Relaxed structures: CuAl

A uniaxial stress strained CuAl along [0001]. Positive strain is tensile. The atoms and the rest of the lattice relaxed, so that the only stress is the imposed one.

CuAl (P-6m2), relaxed in rVV10 (our DFT code):
{"group": "P-6m2", "cell": {"a": 2.793, "c": 4.078}, "sites": [["Al", "1f", "2/3", "1/3", 0.5], ["Cu", "1a", 0, 0, 0]]}

CuAl (P-6m2), -0.75% uniaxial strain along [0001], relaxed in PBE (VASP):
{"group": "P-6m2", "cell": {"a": 2.801, "c": 4.038}, "sites": [["Al", "1f", "2/3", "1/3", 0.5], ["Cu", "1a", 0, 0, 0]]}

CuAl (P-6m2), -0.75% uniaxial strain along [0001], relaxed in LDA (CP2K):
{"group": "P-6m2", "cell": {"a": 2.739, "c": 3.939}, "sites": [["Al", "1f", "2/3", "1/3", 0.5], ["Cu", "1a", 0, 0, 0]]}

CuAl (P-6m2), -1.5% uniaxial strain along [0001], relaxed in PBE (VASP):
{"group": "P-6m2", "cell": {"a": 2.807, "c": 4.007}, "sites": [["Al", "1f", "2/3", "1/3", 0.5], ["Cu", "1a", 0, 0, 0]]}

CuAl (P-6m2), -1.5% uniaxial strain along [0001], relaxed in LDA (CP2K):
{"group": "P-6m2", "cell": {"a": 2.745, "c": 3.909}, "sites": [["Al", "1f", "2/3", "1/3", 0.5], ["Cu", "1a", 0, 0, 0]]}

CuAl (P-6m2), -2.25% uniaxial strain along [0001], relaxed in PBE (VASP):
{"group": "P-6m2", "cell": {"a": 2.813, "c": 3.977}, "sites": [["Al", "1f", "2/3", "1/3", 0.5], ["Cu", "1a", 0, 0, 0]]}

CuAl (P-6m2), -2.25% uniaxial strain along [0001], relaxed in rVV10 (our DFT code):
{"group": "P-6m2", "cell": {"a": 2.812, "c": 3.986}, "sites": [["Al", "1f", "2/3", "1/3", 0.5], ["Cu", "1a", 0, 0, 0]]}

CuAl (P-6m2), -2.25% uniaxial strain along [0001], relaxed in r2SCAN (our DFT code):
{"group": "P-6m2", "cell": {"a": 2.775, "c": 3.939}, "sites": [["Al", "1f", "2/3", "1/3", 0.5], ["Cu", "1a", 0, 0, 0]]}

CuAl (P-6m2), -2.25% uniaxial strain along [0001], relaxed in LDA (CP2K):
{"group": "P-6m2", "cell": {"a": 2.752, "c": 3.879}, "sites": [["Al", "1f", "2/3", "1/3", 0.5], ["Cu", "1a", 0, 0, 0]]}

CuAl (P-6m2), -2.25% uniaxial strain along [0001], other dimensions held, relaxed in PBE (VASP):
{"group": "P-6m2", "cell": {"a": 2.795, "c": 3.977}, "sites": [["Al", "1f", "2/3", "1/3", 0.5], ["Cu", "1a", 0, 0, 0]]}

CuAl (P-6m2), -2.25% uniaxial strain along [0001], other dimensions held, relaxed in LDA (CP2K):
{"group": "P-6m2", "cell": {"a": 2.733, "c": 3.879}, "sites": [["Al", "1f", "2/3", "1/3", 0.5], ["Cu", "1a", 0, 0, 0]]}
